Relaxed structures from a DFT study of Sn on Ca's site in CaF2 (Fm-3m)

They can include metastable forms and reference structures, such as a clean host or a free molecule. Learned potentials proposed many of the starting structures, and made any amorphous part.

A periodic cell (Ca38F78Sn, charge -2), relaxed in r2SCAN:
117
Lattice="-8.1575 5.4383 8.1575 -8.1575 -8.1575 5.4383 8.1575 5.4383 8.1575" pbc="T T T"
Sn -0.219 -0.215 0.214
F -2.496 -2.495 2.493
Ca -2.708 -0.136 2.698
F -4.117 -4.124 4.108
F -4.146 -1.33 4.139
F -4.069 1.347 4.068
F -1.346 1.365 4.119
F -1.27 -1.275 4.205
F 1.378 1.366 4.178
Ca -2.712 -2.717 5.337
Ca -5.46 -5.47 5.446
Ca -5.44 0.002 5.436
Ca -2.715 2.694 5.431
Ca 0.026 0.024 5.471
Ca 2.74 2.721 5.469
F -6.666 3.865 6.662
F -6.816 -4.052 6.804
F -4.073 -4.079 6.79
F -6.781 -1.387 6.785
F -4.067 -1.376 6.798
F -1.367 -1.368 6.812
F -6.795 1.28 6.79
F -4.067 1.337 6.798
F -1.355 1.355 6.83
F -4.024 4.055 6.804
F -1.34 4.053 6.802
F 1.342 4.075 6.798
F 4.047 4.093 6.792
F 1.374 1.367 6.853
F -6.666 -6.678 7.028
Ca -5.431 -2.741 8.137
Ca -8.136 -0.039 8.132
Ca -8.157 -5.431 8.185
Ca -2.713 -0.026 8.159
Ca -5.424 2.696 8.154
Ca 0.006 2.707 8.187
Ca -2.697 5.429 8.151
F -9.441 1.208 9.434
F 3.932 4.159 9.433
F -9.526 -4.085 9.528
F -6.788 -4.08 9.533
F -4.084 -4.088 9.504
F -9.524 -1.407 9.519
F -6.792 -1.389 9.505
F -4.098 -1.365 9.505
F -1.37 -1.38 9.484
F -6.79 1.326 9.498
F -4.065 1.346 9.517
F -1.369 1.348 9.529
F 1.342 1.351 9.54
F -4.029 4.067 9.524
F -1.35 4.068 9.528
F 1.322 4.074 9.522
F -6.659 3.973 9.612
Ca -8.293 2.735 10.849
Ca -8.168 -2.728 10.871
Ca -2.745 -2.718 10.868
Ca -5.464 0.015 10.862
Ca -0.004 -0.025 10.906
Ca -10.881 0.053 10.873
Ca -2.714 2.715 10.885
Ca 2.782 2.714 10.876
Ca -5.419 5.434 10.9
Ca 0.004 5.432 10.881
F -1.582 -1.229 12.117
F -9.483 -1.382 12.23
F -6.828 -1.349 12.216
F -4.17 -1.345 12.222
F -6.808 1.371 12.216
F -4.096 1.371 12.23
F -6.785 4.092 12.249
F -1.369 4.102 12.241
F 1.347 4.117 12.227
F -4.065 6.804 12.249
F -1.365 6.794 12.217
F 1.363 6.802 12.226
F -12.119 -1.396 12.252
F -9.483 1.288 12.287
F -1.371 1.405 12.251
F 1.335 1.47 12.257
F -4.06 4.081 12.252
Ca -5.475 -2.695 13.57
Ca -8.155 -0.004 13.59
Ca -2.749 0.015 13.602
Ca -5.46 2.725 13.572
Ca -0.002 2.73 13.592
Ca -2.717 5.459 13.62
Ca -0.004 8.141 13.58
F -1.468 9.415 14.815
F -4.118 -1.346 14.942
F -6.796 1.349 14.93
F -9.53 1.354 14.931
F -6.797 4.07 14.927
F -1.349 6.775 14.945
F -12.187 -1.382 14.958
F -9.498 -1.365 14.956
F -6.814 -1.358 14.955
F -4.099 1.38 14.954
F -1.37 1.405 14.966
F -4.086 4.079 14.954
F -1.367 4.078 14.953
F -4.072 6.799 14.97
F -1.471 -1.225 15.067
Ca -10.88 0 16.292
Ca -5.426 -0.012 16.314
Ca -8.174 2.703 16.288
Ca -2.731 2.718 16.323
Ca -5.455 5.407 16.332
Ca -2.707 8.168 16.453
F -6.807 1.348 17.616
F -9.527 1.352 17.623
F -6.84 4.04 17.569
F -4.149 6.725 17.64
F -4.078 1.34 17.677
F -4.082 4.05 17.677
Ca -5.45 2.706 19.052
F -6.458 4.405 20.055

A periodic cell (Ca38F78Sn, charge -4), relaxed in r2SCAN:
117
Lattice="-8.1575 5.4383 8.1575 -8.1575 -8.1575 5.4383 8.1575 5.4383 8.1575" pbc="T T T"
F -2.441 -2.405 2.397
Ca -2.777 -0.111 2.608
F -4.087 -4.107 4.088
F -4.161 -1.341 4.129
F -4.075 1.359 4.077
F -1.276 -1.249 4.169
F -1.32 1.392 4.21
F 1.372 1.369 4.174
Ca -2.697 -2.68 5.32
Ca -5.462 -5.46 5.435
Ca -5.421 0.019 5.443
Ca -2.72 2.691 5.442
Ca 2.729 2.719 5.445
Ca 0.007 0.034 5.483
F -6.6 3.877 6.568
F -4.067 -4.062 6.772
F -6.803 -4.015 6.819
F -6.76 -1.362 6.791
F -4.052 -1.362 6.791
F -1.371 -1.359 6.791
F -6.782 1.291 6.778
F -4.057 1.339 6.811
F -4.009 4.076 6.798
F -1.353 4.059 6.8
F 1.28 4.066 6.788
F 3.912 4.073 6.784
F -1.371 1.35 6.865
F 1.371 1.375 6.859
F -6.601 -6.604 7.011
Ca -5.421 -2.739 8.141
Ca -8.148 -0.038 8.116
Ca -5.462 2.736 8.146
Sn 7.223 5.431 8.147
Ca -8.146 -5.44 8.176
Ca -0.013 2.705 8.188
Ca -2.703 -0.042 8.255
F -1.29 -1.479 9.408
F -9.475 1.231 9.38
F -9.531 -4.077 9.533
F -6.787 -4.078 9.535
F -4.075 -4.08 9.504
F -9.534 -1.404 9.504
F -6.822 -1.414 9.497
F -4.168 -1.377 9.46
F -6.825 1.26 9.462
F -4.102 1.382 9.49
F -1.339 1.393 9.502
F -3.971 4.088 9.506
F -1.364 4.08 9.528
F 1.241 4.063 9.538
F 3.772 4.092 9.493
F 1.314 1.32 9.561
F -6.482 3.777 9.809
Ca -5.45 0.032 10.846
Ca -10.875 0.065 10.834
Ca -8.273 2.798 10.769
Ca -8.185 -2.725 10.86
Ca -2.717 2.649 10.9
Ca 2.71 2.687 10.897
Ca -5.451 5.431 10.863
Ca -0.029 5.442 10.876
Ca -2.786 -2.607 10.98
Ca -0.119 -0.084 10.956
F -2.444 -0.312 11.187
F -12.13 -1.377 12.232
F -9.524 -1.366 12.204
F -6.919 -1.344 12.201
F -9.486 1.321 12.22
F -6.836 1.398 12.179
F -4.163 1.422 12.249
F -4.065 4.096 12.239
F -1.377 4.12 12.239
F 1.337 4.135 12.239
F -4.073 6.81 12.231
F -1.38 6.792 12.189
F 1.366 6.797 12.21
F -4.39 -1.366 12.254
F -1.289 1.489 12.326
F 1.358 1.465 12.302
F -6.802 4.134 12.322
Ca -2.772 -0.095 13.49
Ca -8.171 0.012 13.548
Ca -10.858 -2.721 13.587
Ca -5.529 -2.719 13.589
Ca -5.468 2.74 13.557
Ca 0.009 2.754 13.622
Ca -2.725 5.461 13.601
Ca 0.007 8.155 13.562
F -1.654 9.187 14.598
F -12.167 -1.364 14.94
F -9.511 -1.344 14.93
F -6.873 -1.348 14.95
F -6.798 1.345 14.88
F -9.536 1.367 14.86
F -4.096 1.373 14.943
F -6.795 4.078 14.945
F -4.096 4.08 14.947
F -1.3 6.69 14.889
F -4.236 -1.352 14.96
F -1.336 1.446 14.974
F -1.383 4.072 14.951
F -4.084 6.787 14.956
F -1.63 -1.048 15.287
Ca -10.879 0.026 16.293
Ca -5.432 -0.001 16.293
Ca -8.155 2.683 16.253
Ca -2.727 2.692 16.292
Ca -5.467 5.415 16.338
Ca -2.782 8.255 16.412
F -9.469 1.317 17.523
F -6.781 1.352 17.563
F -6.811 4.026 17.57
F -4.072 1.343 17.668
F -4.068 4.059 17.654
F -4.169 6.736 17.653
Ca -5.452 2.723 19.032
F -6.481 4.387 20.075

A periodic cell (Ca38F78Sn, charge -3, atomic moments summing to 0.5 μB), relaxed in r2SCAN:
117
Lattice="-8.1575 5.4383 8.1575 -8.1575 -8.1575 5.4383 8.1575 5.4383 8.1575" pbc="T T T"
F -2.404 -2.389 2.375
Ca -2.76 -0.11 2.676
F -4.092 -4.101 4.09
F -4.148 -1.343 4.128
F -4.071 1.347 4.074
F 1.374 1.377 4.147
F -1.276 -1.256 4.18
F -1.338 1.379 4.173
Ca -2.697 -2.693 5.348
Ca -5.468 -5.462 5.433
Ca -5.426 0.013 5.449
Ca -2.72 2.699 5.446
Ca 0.015 0.035 5.478
Ca 2.737 2.726 5.452
F -6.709 3.958 6.659
F -4.067 -4.066 6.779
F -6.794 -4.038 6.813
F -6.761 -1.361 6.794
F -4.051 -1.362 6.793
F -1.359 -1.362 6.791
F -6.791 1.313 6.772
F -4.064 1.342 6.808
F -1.364 1.355 6.846
F 1.377 1.375 6.849
F -4.044 4.073 6.792
F -1.358 4.067 6.802
F 1.304 4.07 6.789
F 3.977 4.079 6.796
F -6.706 -6.682 6.93
Ca -5.428 -2.735 8.137
Ca -8.137 -0.036 8.123
Ca -8.148 -5.432 8.177
Ca -2.697 -0.031 8.234
Ca -5.468 2.738 8.15
Ca -0.012 2.712 8.178
Sn 7.312 5.432 8.153
F -1.28 -1.465 9.398
F -9.461 1.214 9.405
F -9.526 -4.083 9.532
F -6.786 -4.076 9.532
F -4.072 -4.069 9.509
F -9.529 -1.405 9.505
F -6.81 -1.405 9.504
F -4.148 -1.38 9.459
F -6.806 1.276 9.477
F 1.327 1.327 9.547
F -4.095 1.374 9.496
F -1.335 1.398 9.498
F -4 4.084 9.51
F -1.364 4.085 9.524
F 1.266 4.061 9.535
F 3.838 4.114 9.467
F -6.57 3.86 9.73
Ca -8.256 2.767 10.803
Ca -8.18 -2.724 10.864
Ca -2.758 -2.613 10.907
Ca -0.1 -0.055 10.937
Ca -10.875 0.048 10.853
Ca -5.432 0.014 10.86
Ca -2.714 2.667 10.892
Ca 2.728 2.699 10.884
Ca -5.458 5.435 10.862
Ca -0.023 5.438 10.88
F -2.399 -0.339 11.216
F -12.16 -1.373 12.234
F -9.523 -1.37 12.215
F -6.892 -1.348 12.208
F -9.49 1.318 12.242
F -6.829 1.387 12.194
F -4.15 1.419 12.25
F -4.067 4.096 12.236
F -1.371 4.123 12.242
F 1.349 4.122 12.235
F -4.073 6.817 12.236
F -1.369 6.798 12.206
F 1.371 6.79 12.214
F -4.32 -1.4 12.272
F 1.358 1.44 12.269
F -1.294 1.502 12.331
F -6.803 4.119 12.3
Ca -2.757 -0.029 13.489
Ca -10.873 -2.722 13.588
Ca -5.525 -2.72 13.59
Ca -8.168 0.003 13.561
Ca -5.464 2.746 13.563
Ca 0.024 2.752 13.619
Ca -2.727 5.457 13.599
Ca 0.009 8.147 13.564
F -1.598 9.252 14.671
F -12.202 -1.361 14.947
F -9.518 -1.353 14.94
F -4.179 -1.362 14.947
F -6.785 1.341 14.896
F -9.524 1.359 14.892
F -4.083 1.366 14.931
F -6.795 4.077 14.949
F -1.37 4.075 14.95
F -1.335 6.721 14.923
F -6.855 -1.355 14.952
F -1.34 1.43 14.973
F -4.086 4.076 14.95
F -4.081 6.789 14.966
F -1.593 -1.101 15.225
Ca -10.877 0.017 16.298
Ca -5.422 -0.012 16.29
Ca -8.144 2.68 16.265
Ca -2.726 2.697 16.301
Ca -5.461 5.405 16.334
Ca -2.758 8.182 16.412
F -9.497 1.338 17.57
F -6.784 1.335 17.593
F -6.804 4.035 17.6
F -4.073 1.335 17.665
F -4.069 4.055 17.662
F -4.153 6.733 17.65
Ca -5.461 2.715 19.038
F -6.571 4.296 20.165

A periodic cell (Ca38F78Sn, charge -1, atomic moments summing to 0.5 μB), relaxed in r2SCAN:
117
Lattice="-8.1575 5.4383 8.1575 -8.1575 -8.1575 5.4383 8.1575 5.4383 8.1575" pbc="T T T"
F -1.785 -1.77 1.78
Ca -2.742 -0.005 2.736
F -4.069 -4.072 4.077
F -4.089 -1.355 4.091
F -4.089 1.367 4.088
F -1.359 1.364 4.109
F 1.366 1.363 4.13
F -1.326 -1.328 4.204
Ca -5.419 -5.425 5.428
Ca -2.711 -2.708 5.427
Ca -5.44 0.002 5.44
Ca -2.714 2.715 5.442
Ca 2.72 2.721 5.45
Ca 0.01 0.009 5.461
F -6.715 3.964 6.72
F -6.801 -4.059 6.805
F -4.07 -4.067 6.799
F -6.792 -1.367 6.796
F -4.079 -1.36 6.798
F -1.364 -1.359 6.836
F -6.794 1.323 6.794
F -4.066 1.344 6.8
F -1.359 1.362 6.815
F 1.366 1.367 6.828
F -4.046 4.065 6.799
F -1.346 4.07 6.801
F 1.346 4.077 6.796
F 4.046 4.083 6.794
F -6.706 -6.719 6.931
Ca -5.441 -2.725 8.149
Ca -8.155 -5.425 8.177
Ca -8.15 -0.019 8.152
Ca -2.713 -0.009 8.165
Ca -5.412 2.699 8.157
Ca 0.001 2.717 8.169
Sn -8.167 5.421 8.17
Ca -2.695 5.432 8.163
F -9.518 -4.088 9.525
F -6.792 -4.076 9.527
F -4.087 -4.083 9.506
F -9.515 -1.409 9.518
F -6.794 -1.375 9.513
F -4.093 -1.359 9.506
F -1.368 -1.366 9.509
F -9.491 1.233 9.483
F -6.79 1.334 9.512
F -4.067 1.352 9.522
F -1.364 1.362 9.519
F 1.356 1.363 9.524
F -4.028 4.075 9.522
F -1.351 4.074 9.527
F 1.312 4.085 9.519
F 3.945 4.115 9.491
F -6.654 3.998 9.595
Ca -8.157 -2.724 10.875
Ca -2.747 -2.717 10.858
Ca -10.869 -0.004 10.875
Ca -5.446 0.001 10.871
Ca 0.007 0.005 10.875
Ca -8.165 2.713 10.882
Ca -2.711 2.719 10.883
Ca 2.714 2.726 10.876
Ca -5.409 5.439 10.898
Ca -0.001 5.444 10.878
F -9.473 -1.363 12.235
F -6.809 -1.353 12.226
F -4.129 -1.354 12.232
F -1.499 -1.279 12.162
F -9.513 1.357 12.233
F -6.793 1.359 12.237
F -4.089 1.369 12.233
F -1.366 1.386 12.244
F -6.787 4.086 12.248
F -4.063 4.08 12.248
F -1.362 4.094 12.241
F 1.358 4.126 12.235
F -4.069 6.805 12.248
F -1.364 6.797 12.226
F 1.361 6.807 12.228
F -12.111 -1.39 12.259
F 1.339 1.477 12.267
Ca -5.464 -2.709 13.59
Ca -8.159 0.004 13.586
Ca -2.744 0.019 13.598
Ca -5.443 2.73 13.59
Ca -0.005 2.736 13.6
Ca -2.715 5.445 13.605
Ca -0.002 8.143 13.577
F -1.452 9.437 14.823
F -9.521 1.356 14.928
F -6.798 1.36 14.941
F -6.791 4.08 14.924
F -1.356 6.778 14.948
F -12.202 -1.362 14.96
F -9.504 -1.355 14.957
F -6.811 -1.348 14.953
F -4.112 -1.343 14.957
F -1.443 -1.249 15.037
F -4.09 1.376 14.954
F -1.363 1.395 14.96
F -4.077 4.081 14.958
F -1.364 4.084 14.957
F -4.087 6.787 14.954
Ca -10.876 0.001 16.305
Ca -5.443 0.007 16.312
Ca -8.165 2.715 16.297
Ca -2.718 2.717 16.315
Ca -5.445 5.429 16.328
Ca -2.74 8.143 16.329
F -9.522 1.358 17.625
F -6.798 1.357 17.648
F -6.826 4.053 17.562
F -4.069 1.354 17.668
F -4.07 4.075 17.666
F -4.089 6.791 17.677
Ca -5.417 2.725 19.021
F -6.417 4.445 20.022

A periodic cell (Ca38F78Sn, charge +1, atomic moments summing to 0.9 μB), relaxed in r2SCAN:
117
Lattice="-8.1575 5.4383 8.1575 -8.1575 -8.1575 5.4383 8.1575 5.4383 8.1575" pbc="T T T"
Sn 0 0 0
F -1.315 -1.313 1.317
Ca -2.742 0.001 2.746
F -1.363 1.367 4.05
F 1.364 1.366 4.046
F -4.076 -4.077 4.081
F -4.081 -1.358 4.082
F -1.363 -1.361 4.053
F -4.08 1.356 4.08
Ca -5.414 -5.413 5.438
Ca -2.716 -2.718 5.446
Ca -5.444 -0.007 5.438
Ca 0.002 0.001 5.428
Ca -2.721 2.723 5.435
Ca 2.721 2.721 5.435
F -6.845 -6.841 6.755
F -6.793 -4.106 6.798
F -4.079 -4.077 6.799
F -6.807 -1.36 6.798
F -4.079 -1.358 6.796
F -1.353 -1.359 6.797
F -6.794 1.387 6.794
F -4.08 1.358 6.798
F -1.36 1.36 6.779
F 1.36 1.361 6.782
F -6.845 4.123 6.842
F -4.111 4.074 6.793
F -1.369 4.084 6.795
F 1.372 4.085 6.794
F 4.109 4.075 6.795
Ca -2.715 0 8.148
Ca 0 2.726 8.142
Ca -8.157 -5.409 8.182
Ca -5.443 -2.711 8.155
Ca -8.157 0.011 8.159
Ca -5.414 2.694 8.158
Ca -2.731 5.438 8.155
Ca 2.731 5.439 8.159
F -9.513 -4.07 9.518
F -6.8 -4.07 9.519
F -4.081 -4.075 9.514
F -4.08 -1.358 9.515
F -1.364 -1.358 9.541
F -9.516 -1.342 9.519
F -6.796 -1.342 9.516
F -9.52 1.392 9.524
F -6.795 1.393 9.525
F -4.075 1.358 9.511
F -1.357 1.361 9.508
F 1.358 1.36 9.506
F -6.843 4.125 9.473
F -4.109 4.075 9.523
F -1.371 4.076 9.509
F 1.369 4.076 9.512
F 4.111 4.075 9.521
Ca -2.745 -2.719 10.85
Ca 0 0.024 10.845
Ca -8.156 -2.704 10.884
Ca -10.877 0.002 10.88
Ca -5.438 0.004 10.879
Ca -8.158 2.696 10.907
Ca -2.719 2.715 10.874
Ca 2.72 2.716 10.873
Ca -5.413 5.438 10.902
Ca -0.001 5.424 10.87
F -12.268 -1.356 12.232
F -9.526 -1.357 12.241
F -6.786 -1.357 12.244
F -4.048 -1.356 12.23
F -1.362 1.326 12.228
F 1.363 1.327 12.229
F -9.515 1.359 12.247
F -6.8 1.359 12.245
F -4.082 1.361 12.241
F -6.794 4.077 12.212
F -4.077 4.078 12.238
F -1.361 4.061 12.236
F 1.359 4.062 12.233
F -4.076 6.793 12.239
F -1.358 6.789 12.234
F 1.355 6.789 12.235
F -1.314 -1.406 12.279
Ca -8.158 -0.007 13.611
Ca -2.743 0.025 13.595
Ca -5.442 2.72 13.604
Ca 0 2.708 13.594
Ca -2.715 5.43 13.598
Ca -0.001 8.128 13.571
F -1.313 -1.404 14.91
F -12.266 -1.356 14.958
F -9.53 -1.366 14.959
F -6.788 -1.365 14.958
F -4.047 -1.355 14.96
F -1.363 1.332 14.959
F -9.517 1.359 14.971
F -6.798 1.359 14.974
F -4.078 1.361 14.955
F -6.804 4.078 14.956
F -4.078 4.078 14.957
F -1.35 4.079 14.955
F -4.078 6.796 14.954
F -1.364 6.825 14.954
F -1.313 9.561 14.998
Ca -10.878 -0.002 16.318
Ca -5.437 -0.004 16.318
Ca -8.159 2.718 16.324
Ca -2.713 2.726 16.315
Ca -5.441 5.437 16.307
Ca -2.743 8.132 16.315
F -9.521 1.354 17.707
F -6.795 1.352 17.703
F -4.077 1.363 17.673
F -6.794 4.079 17.7
F -4.077 4.078 17.671
F -4.081 6.796 17.672
Ca -5.414 2.718 19.007
F -6.843 4.032 20.435

A periodic cell (Ca38F78Sn, charge -4), relaxed in r2SCAN:
117
Lattice="-8.1575 5.4383 8.1575 -8.1575 -8.1575 5.4383 8.1575 5.4383 8.1575" pbc="T T T"
F -2.346 -2.333 2.337
Ca -2.727 -0.096 2.722
F -4.099 -4.123 4.095
F -4.143 -1.358 4.14
F -4.079 1.347 4.085
F -1.308 -1.303 4.265
F -1.337 1.337 4.254
F 1.318 1.304 4.301
Ca -2.713 -2.718 5.378
Ca -2.699 2.679 5.434
Ca 2.733 2.712 5.426
Ca -5.524 -5.457 5.513
Ca -5.419 0.017 5.457
Ca -0.005 -0.005 5.538
F -6.749 4.047 6.747
F -4.042 -4.043 6.758
F -6.873 -3.89 6.761
F -4.062 -1.366 6.818
F -6.757 -1.304 6.795
F -4.041 1.327 6.814
F -6.767 1.365 6.77
F -4.043 4.043 6.764
F -1.345 4.04 6.789
F 1.296 4.056 6.811
F 3.961 4.083 6.813
F -1.375 -1.398 6.85
F -1.362 1.336 6.901
F 1.384 1.361 6.906
F -5.84 -5.835 7.764
Ca -8.124 -0.026 8.133
Ca -5.434 2.726 8.148
Ca -2.687 5.408 8.116
Ca -8.076 -5.452 8.169
Ca -5.431 -2.789 8.15
Ca 0.003 2.691 8.205
Ca 2.624 5.43 8.159
Ca -2.688 -0.06 8.265
F -1.248 -1.474 9.444
F -9.437 1.246 9.402
F -9.512 -4.091 9.519
F -4.047 -4.072 9.541
F -9.517 -1.4 9.509
F -6.796 -1.414 9.506
F -4.121 -1.407 9.499
F -6.779 1.248 9.476
F -4.075 1.348 9.509
F -1.338 1.383 9.535
F -3.968 4.058 9.473
F -1.336 4.081 9.52
F 3.867 4.124 9.471
F -6.802 -4.053 9.586
F 1.345 1.324 9.576
F 1.284 4.059 9.553
F -6.484 3.771 9.767
Ca -10.866 0.052 10.847
Ca -8.236 2.817 10.839
Ca -8.173 -2.731 10.864
Ca -5.424 -0.005 10.869
Ca -2.732 2.707 10.882
Ca 2.744 2.7 10.891
Ca -5.529 5.513 10.858
Ca -0.022 5.464 10.881
Ca -2.713 -2.657 10.975
Ca -0.069 -0.028 10.993
F -2.301 -0.435 11.328
F -12.112 -1.404 12.184
F -9.494 -1.371 12.211
F -6.877 -1.355 12.212
F -9.493 1.319 12.236
F -6.82 1.371 12.204
F -4.134 1.411 12.242
F -4.094 4.107 12.22
F 1.353 4.146 12.229
F -1.387 4.172 12.229
F -1.362 6.822 12.204
F 1.371 6.805 12.223
F -4.298 -1.408 12.293
F 1.356 1.467 12.268
F -1.316 1.57 12.285
F -6.821 4.093 12.32
F -4.048 6.778 12.27
Ca -2.725 -0.002 13.53
Ca -8.168 0.004 13.564
Ca -5.455 2.743 13.557
Ca -0.005 2.802 13.592
Ca -2.723 5.472 13.608
Ca -0.001 8.181 13.594
Sn -0.456 -2.281 14.076
F -1.626 9.218 14.653
F -12.129 -1.457 14.843
F -9.508 -1.359 14.934
F -4.238 -1.382 14.94
F -9.519 1.339 14.891
F -6.785 1.337 14.91
F -4.101 1.377 14.939
F -1.361 1.492 14.929
F -4.083 4.082 14.94
F -1.302 6.71 14.921
F -6.868 -1.35 14.952
F -6.782 4.055 14.965
F -1.373 4.104 14.959
F -4.062 6.804 14.983
F -1.84 -0.9 15.448
Ca -10.943 -0.013 16.285
Ca -5.415 -0.017 16.291
Ca -8.141 2.665 16.286
Ca -2.708 2.691 16.292
Ca -5.443 5.414 16.346
Ca -2.713 8.247 16.394
F -9.496 1.327 17.546
F -6.766 1.332 17.628
F -6.779 4.021 17.585
F -4.049 4.06 17.643
F -4.059 1.334 17.659
F -4.124 6.756 17.653
Ca -5.433 2.714 19.037
F -6.487 4.326 20.107

A periodic cell (Ca19F40Sn, charge -3, atomic moments summing to 0.5 μB), relaxed in r2SCAN:
60
Lattice="-2.7192 5.4383 8.1575 8.1575 5.4383 2.7192 -8.1575 5.4383 -2.7192" pbc="T T T"
Ca -5.49 5.415 -0.076
Ca -2.713 8.176 -0.061
Ca -2.658 2.674 -0.022
Sn 0.303 0.616 0.372
F -1.304 4.194 1.224
F -4.06 6.77 1.244
F -1.341 6.768 1.244
F -4.072 4.061 1.255
F -4.176 9.497 1.261
F 1.364 3.995 1.385
F 1.295 6.688 1.386
F -6.679 6.871 1.357
F -1.676 9.219 1.589
F 1.663 9.151 1.597
Ca -2.685 5.416 2.578
F -0.126 11.063 2.571
Ca 2.662 5.411 2.676
Ca -5.376 8.181 2.666
Ca -0.016 8.224 2.706
Ca -2.55 10.924 2.734
Ca -0.061 2.673 2.761
F -4.033 6.779 3.88
F -1.376 6.787 3.935
F -9.302 9.371 3.881
F -1.37 4.147 3.998
F 3.944 6.7 3.991
F -6.683 9.528 4.046
F -4.019 9.555 3.99
F 1.317 4.083 4.078
F 1.314 6.817 4.072
F -4.04 12.247 4.069
F -1.338 9.493 4.212
F 1.428 9.515 4.175
F -1.332 12.295 4.372
F 6.051 7.539 4.811
Ca 0.008 5.443 5.396
Ca 2.798 8.126 5.377
Ca -2.732 8.167 5.355
Ca -5.374 10.892 5.408
Ca 0.06 10.885 5.403
Ca -2.711 13.671 5.441
F -4.425 7.132 6.337
F -1.196 6.99 6.486
F -6.657 9.533 6.743
F 4.102 9.547 6.677
F -3.979 9.6 6.713
F -6.753 12.247 6.746
F 1.444 6.787 6.76
F 1.41 9.496 6.771
F -1.283 9.569 6.817
F -4.021 12.227 6.753
F 1.411 12.248 6.75
F -1.291 12.216 6.891
Ca 0.019 8.14 8.106
Ca -2.664 10.872 8.117
Ca 2.719 10.865 8.1
Ca 0.057 13.609 8.123
F 3.889 9.374 9.293
F 1.294 9.531 9.457
F 1.262 12.197 9.483

A periodic cell (Ca19F40Sn, charge +2), relaxed in HSE06:
60
Lattice="-2.7192 5.4383 8.1575 8.1575 5.4383 2.7192 -8.1575 5.4383 -2.7192" pbc="T T T"
F -6.939 6.657 -1.504
F -4.161 4.071 -1.335
F -4.16 6.808 -1.334
Ca -2.754 2.768 0.016
Ca 0.002 5.44 0.001
Ca -2.753 8.111 0.016
Ca -5.411 5.439 0.056
F -1.219 9.66 1.212
F 1.21 9.655 1.219
F -6.796 6.813 1.29
F -1.353 4.049 1.397
F 1.397 4.046 1.354
F -4.068 4.091 1.401
F -4.069 6.786 1.401
F -1.353 6.831 1.397
F 1.398 6.83 1.355
F -4.01 9.503 1.362
Ca 2.779 5.439 2.713
Sn 8.155 5.439 2.719
Ca -5.437 8.159 2.72
Ca -2.773 10.877 2.745
Ca 0.016 2.77 2.756
Ca -2.712 5.44 2.779
Ca 0.016 8.108 2.755
F 6.947 6.664 3.934
F -1.383 9.508 3.997
F 1.361 9.504 4.011
F -1.384 12.246 3.998
F 1.402 4.092 4.07
F -4.079 6.812 4.149
F 1.403 6.787 4.071
F 4.15 6.812 4.081
F -6.865 9.504 4.079
F -4.118 9.53 4.088
F -4.119 12.225 4.088
F -1.335 4.069 4.162
F -1.333 6.808 4.162
F -9.654 9.66 4.229
Ca 0.055 5.438 5.411
Ca -2.734 8.207 5.403
Ca 2.72 8.159 5.439
Ca -5.494 10.877 5.444
Ca -0.005 10.878 5.382
Ca -2.734 13.548 5.404
F 1.29 6.811 6.798
F -4.115 9.485 6.805
F -1.365 9.487 6.761
F 1.352 9.53 6.757
F 1.352 12.225 6.756
F -4.115 12.267 6.805
F -1.365 12.27 6.761
F -3.934 6.657 6.943
F -1.505 6.663 6.945
F 4.078 9.505 6.867
Ca 0.038 8.209 8.142
Ca 2.693 10.878 8.105
Ca 0.037 13.546 8.142
F 1.444 9.508 9.493
F 1.442 12.248 9.493
F 4.231 9.654 9.659

A periodic cell (Ca19F40Sn, charge +1, net moment 1 μB), relaxed in HSE06:
60
Lattice="-2.7192 5.4383 8.1575 8.1575 5.4383 2.7192 -8.1575 5.4383 -2.7192" pbc="T T T"
F -6.866 6.748 -1.413
F -4.128 4.076 -1.348
F -4.128 6.801 -1.348
Ca -2.752 2.748 0.006
Ca -5.436 5.439 0.031
Ca -0.013 5.438 0
Ca -2.753 8.129 0.006
F -6.813 6.805 1.331
F -1.318 9.567 1.306
F 1.291 9.567 1.306
F -4.089 4.085 1.377
F -1.37 4.066 1.376
F 1.363 4.066 1.356
F -4.089 6.792 1.378
F -1.37 6.812 1.376
F 1.363 6.812 1.356
F -4.063 9.511 1.358
Ca -0.007 2.75 2.74
Ca -2.726 5.439 2.744
Ca 2.731 5.439 2.713
Sn 8.142 5.44 2.714
Ca -0.007 8.127 2.741
Ca -5.451 8.158 2.719
Ca -2.763 10.877 2.733
F 6.839 6.749 4.025
F -1.385 9.514 4.043
F 1.344 9.511 4.05
F -1.385 12.24 4.043
F -1.361 4.076 4.114
F 1.365 4.086 4.076
F -4.09 6.805 4.107
F -1.361 6.801 4.114
F 1.365 6.792 4.076
F 4.094 6.805 4.077
F -6.839 9.511 4.08
F -4.109 9.524 4.082
F -9.583 9.566 4.134
F -4.11 12.23 4.082
Ca 0.016 5.439 5.425
Ca -2.739 8.185 5.419
Ca 2.706 8.158 5.438
Ca -5.476 10.877 5.444
Ca -0.019 10.877 5.415
Ca -2.739 13.568 5.419
F 1.318 6.805 6.8
F -4.108 9.505 6.801
F -1.376 9.505 6.781
F 1.344 9.524 6.78
F 4.067 9.511 6.826
F -4.108 12.249 6.801
F -1.376 12.25 6.781
F 1.344 12.23 6.78
F -1.425 6.75 6.852
F -4.039 6.75 6.851
Ca 0.007 8.187 8.15
Ca 2.693 10.877 8.128
Ca 0.007 13.566 8.15
F 1.381 9.514 9.505
F 1.381 12.24 9.505
F 4.119 9.565 9.57
